Crystal record: Ga4AlP5 (Cm)

The starting structure is that of GaP (F-43m), with 1/5 of the Ga replaced by Al in one ordered arrangement.

Method
VASP relaxed the cell in PBE, with PBE PAW potentials (Al, P, Ga_d), a 450 eV cutoff, Gaussian smearing of 0.02 eV. That geometry also served for the hybrid HSE06@PBE (GPAW) and r2SCAN (GPAW). A copy was also relaxed with the machine-learned potential SevenNet-0.

Computing times, on virtual CPUs of a shared server
Method | k-points | One run
PBE (VASP) | 7×7×7 | not given
r2SCAN (GPAW) | 7×7×7 | 5.3 min on 6 CPUs
HSE06@PBE (GPAW) | 4×4×4 | 13 min on 2 CPUs
SevenNet-0 | n/a | under 1 s on 1 CPU
One run is the wall time to compute the 10-atom cell from scratch, at fixed geometry with those k-points, plus any analysis of its bands, orbitals and charges, which differs between methods.

The formation energy's elemental references include orthorhombic P.

Structure
The crystal is monoclinic (Cm). Its primitive cell in fractional coordinates:
a, b, c = 3.894, 6.742, 8.701 Å; α, β, γ = 75.05°, 102.93°, 106.78°
Al 0.8002 0.4001 0.2002
P 0.6004 0.0507 0.1501
P 0.3995 0.4497 0.3494
P 0.2 0.85 0.5499
P 0 0.25 0.7501
P 0.8 0.6495 0.9504
Ga 0.9999 0.9998 0
Ga 0.5999 0.7999 0.4
Ga 0.4 0.2 0.6001
Ga 0.2001 0.6003 0.7999

Al has 4 P at 2.38 Å; Ga has 4 P at 2.38 to 2.39 Å.

Properties
Property | Method and value
Band gap (eV) | PBE gives 1.66, HSE06@PBE gives 2.30, r2SCAN gives 1.96
Formation energy (eV/atom) | PBE gives −0.463, SevenNet-0 gives −0.471
Volume per atom (Å³) | PBE gives 20.85, SevenNet-0 gives 20.88
Bulk modulus (GPa) | SevenNet-0 gives 73
Harmonic-mean hole mass (m_e) | PBE gives 0.23

In PBE the gap is indirect; the valence edge is mainly P p.

Stability
At 0 K, SevenNet-0 finds no imaginary vibration in a supercell of 40 atoms.